Cubic MgYPdAg from first principles

The starting structure is a calculated one from the Alexandria database (agm001317299).

Method
Structure relaxed by r2SCAN in our DFT code. Also run on that structure: the hybrid HSE06 (our DFT code). Relaxed separately: PBEsol (our DFT code) and the machine-learned potential MACE-MPA-0.

Computing times, on virtual CPUs of a shared AMD EPYC server
Method | k-points | One run
r2SCAN (our DFT code) | 9×9×9 | 26 s on 1 CPU
r2SCAN (VASP) | 9×9×9 | not given
PBEsol (our DFT code) | 9×9×9 | 15 s on 1 CPU
v2-sregTM (VASP) | 9×9×9 | not given
r2SCAN+D3(BJ) (our DFT code) | 9×9×9 | 15 s on 1 CPU
HSE06 (our DFT code) | 9×9×9 | 56 s on 6 CPUs
HSE03 (our DFT code) | 9×9×9 | 64 s on 6 CPUs
MACE-MPA-0 | n/a | under 1 s on 1 CPU
One run is the wall time to compute the 4-atom cell from scratch, at fixed geometry with those k-points, plus any analysis of its bands, orbitals and charges, which differs between methods.

The Fermi velocity is from interpolated bands, which at times puts it 10 to 20% too low. HSE06 tends to make a metal's bands too wide and its moments too large, so a GGA is often nearer to measurement. The density of states is a broadened average over interpolated bands, and can be 20% or more from the value at the Fermi level itself.

Structure
The crystal is cubic (F-43m). Its primitive cell in extended XYZ format, in Å:
4
Lattice="0 3.4208 3.4208 3.4208 0 3.4208 3.4208 3.4208 0" pbc="T T T"
Mg 3.421 3.421 3.421
Y 0 0 0
Pd 5.131 5.131 5.131
Ag 1.71 1.71 1.71

Properties
Property | r2SCAN | HSE06 | PBEsol | MACE-MPA-0
Formation energy (eV/atom) | −0.537 | n/a | −0.534 | −0.547
Volume per atom (Å³) | 20.01 | n/a | 19.47 | 20.46
Bulk modulus (GPa) | n/a | n/a | 86 | 68
Density of states at E_F (states/eV per atom) | 0.62 | 0.57 | 0.63 | n/a
Shear modulus (GPa) | n/a | n/a | 21 | 10
Debye temperature from elasticity (K) | n/a | n/a | 214 | 151
Highest phonon at Γ (cm⁻¹) | n/a | n/a | 222 | 184
Mean Fermi velocity (10⁵ m/s) | 6.2 | 6.8 | 6.1 | n/a

It has no band gap in r2SCAN. It has none in HSE06 or HSE03 either.

Stability
At 0 K, PBEsol finds no imaginary vibration at the zone centre.